Relaxed structures: SrB6

A uniaxial stress strained SrB6 along [110]. Positive strain is tensile. The atoms and the rest of the lattice relaxed, so that the only stress is the imposed one.

SrB6 (Pm-3m), relaxed in AM05 (ABINIT):
{"group": "Pm-3m", "cell": {"a": 4.178}, "sites": [["B", "6f", 0.2027, 0.5, 0.5], ["Sr", "1a", 0, 0, 0]]}

SrB6 (Pm-3m), relaxed in vdW-DF-C09 (SIESTA):
{"group": "Pm-3m", "cell": {"a": 4.209}, "sites": [["B", "6f", 0.2019, 0.5, 0.5], ["Sr", "1a", 0, 0, 0]]}

SrB6 (Pm-3m), -0.8% uniaxial strain along [110], relaxed in PBEsol (VASP):
{"group": "Cmmm", "cell": {"a": 5.858, "b": 5.929, "c": 4.176}, "sites": [["B", "4l", 0, 0.5, 0.2026], ["B", "8q", 0.1494, 0.3519, 0.5], ["Sr", "2a", 0, 0, 0]]}

SrB6 (Pm-3m), -0.8% uniaxial strain along [110], relaxed in vdW-DF-C09 (SIESTA):
{"group": "Cmmm", "cell": {"a": 5.905, "b": 5.978, "c": 4.209}, "sites": [["B", "4l", 0, 0.5, 0.2018], ["B", "8q", 0.1498, 0.3515, 0.5], ["Sr", "2a", 0, 0, 0]]}

SrB6 (Pm-3m), -1.6% uniaxial strain along [110], relaxed in PBEsol (VASP):
{"group": "Cmmm", "cell": {"a": 5.81, "b": 5.954, "c": 4.177}, "sites": [["B", "4l", 0, 0.5, 0.2027], ["B", "8q", 0.1501, 0.3525, 0.5], ["Sr", "2a", 0, 0, 0]]}

SrB6 (Pm-3m), -1.6% uniaxial strain along [110], relaxed in vdW-DF-C09 (SIESTA):
{"group": "Cmmm", "cell": {"a": 5.857, "b": 6.004, "c": 4.21}, "sites": [["B", "4l", 0, 0.5, 0.2018], ["B", "8q", 0.1506, 0.3522, 0.5], ["Sr", "2a", 0, 0, 0]]}

SrB6 (Pm-3m), -2.4% uniaxial strain along [110], relaxed in PBEsol (VASP):
{"group": "Cmmm", "cell": {"a": 5.763, "b": 5.979, "c": 4.178}, "sites": [["B", "4l", 0, 0.5, 0.2027], ["B", "8q", 0.1509, 0.3531, 0.5], ["Sr", "2a", 0, 0, 0]]}

SrB6 (Pm-3m), -2.4% uniaxial strain along [110], relaxed in AM05 (ABINIT):
{"group": "Cmmm", "cell": {"a": 5.767, "b": 5.984, "c": 4.181}, "sites": [["B", "4l", 0, 0.5, 0.2027], ["B", "8q", 0.1509, 0.3531, 0.5], ["Sr", "2a", 0, 0, 0]]}

SrB6 (Pm-3m), -2.4% uniaxial strain along [110], relaxed in r2SCAN (GPAW):
{"group": "Cmmm", "cell": {"a": 5.779, "b": 5.988, "c": 4.19}, "sites": [["B", "4l", 0, 0.5, 0.2035], ["B", "8q", 0.1504, 0.3533, 0.5], ["Sr", "2a", 0, 0, 0]]}

SrB6 (Pm-3m), -2.4% uniaxial strain along [110], relaxed in vdW-DF-C09 (SIESTA):
{"group": "Cmmm", "cell": {"a": 5.81, "b": 6.03, "c": 4.211}, "sites": [["B", "4l", 0, 0.5, 0.2019], ["B", "8q", 0.1513, 0.3528, 0.5], ["Sr", "2a", 0, 0, 0]]}

SrB6 (Pm-3m), -2.4% uniaxial strain along [110], other dimensions held, relaxed in PBEsol (VASP):
{"group": "Cmmm", "cell": {"a": 5.763, "b": 5.905, "c": 4.175}, "sites": [["B", "4l", 0, 0.5, 0.2026], ["B", "8q", 0.1504, 0.3523, 0.5], ["Sr", "2a", 0, 0, 0]]}

SrB6 (Pm-3m), -2.4% uniaxial strain along [110], other dimensions held, relaxed in vdW-DF-C09 (SIESTA):
{"group": "Cmmm", "cell": {"a": 5.81, "b": 5.952, "c": 4.209}, "sites": [["B", "4l", 0, 0.5, 0.2018], ["B", "8q", 0.1508, 0.352, 0.5], ["Sr", "2a", 0, 0, 0]]}
